Relaxed structures: Zr2CN

Biaxial strain was applied to Zr2CN in the (0001) plane. Positive strain is tensile. Indices refer to the conventional cell of the ordered crystal (R-3m). On the cubic axes of the simpler crystal in which C and N aren't told apart, (0001) is of the type {111}. The atoms and the rest of the lattice relaxed, so that the only stress is the imposed one.

Zr2CN (R-3m), -1% biaxial strain in the (0001) plane, relaxed in PBEsol (VASP):
{"group": "R-3m", "cell": {"a": 3.231, "c": 16.103}, "sites": [["C", "3a", 0, 0, 0], ["N", "3b", 0, 0, 0.5], ["Zr", "6c", 0, 0, 0.2507]]}

Zr2CN (R-3m), -0.5% biaxial strain in the (0001) plane, relaxed in PBEsol (VASP):
{"group": "R-3m", "cell": {"a": 3.247, "c": 16.052}, "sites": [["C", "3a", 0, 0, 0], ["N", "3b", 0, 0, 0.5], ["Zr", "6c", 0, 0, 0.2507]]}

Zr2CN (R-3m), +0.5% biaxial strain in the (0001) plane, relaxed in PBEsol (VASP):
{"group": "R-3m", "cell": {"a": 3.28, "c": 15.95}, "sites": [["C", "3a", 0, 0, 0], ["N", "3b", 0, 0, 0.5], ["Zr", "6c", 0, 0, 0.2506]]}

Zr2CN (R-3m), +1% biaxial strain in the (0001) plane, relaxed in PBEsol (VASP):
{"group": "R-3m", "cell": {"a": 3.296, "c": 15.899}, "sites": [["C", "3a", 0, 0, 0], ["N", "3b", 0, 0, 0.5], ["Zr", "6c", 0, 0, 0.2505]]}

Zr2CN (R-3m), +1% biaxial strain in the (0001) plane, other dimensions held, relaxed in PBEsol (VASP):
{"group": "R-3m", "cell": {"a": 3.296, "c": 16.001}, "sites": [["C", "3a", 0, 0, 0], ["N", "3b", 0, 0, 0.5], ["Zr", "6c", 0, 0, 0.2506]]}
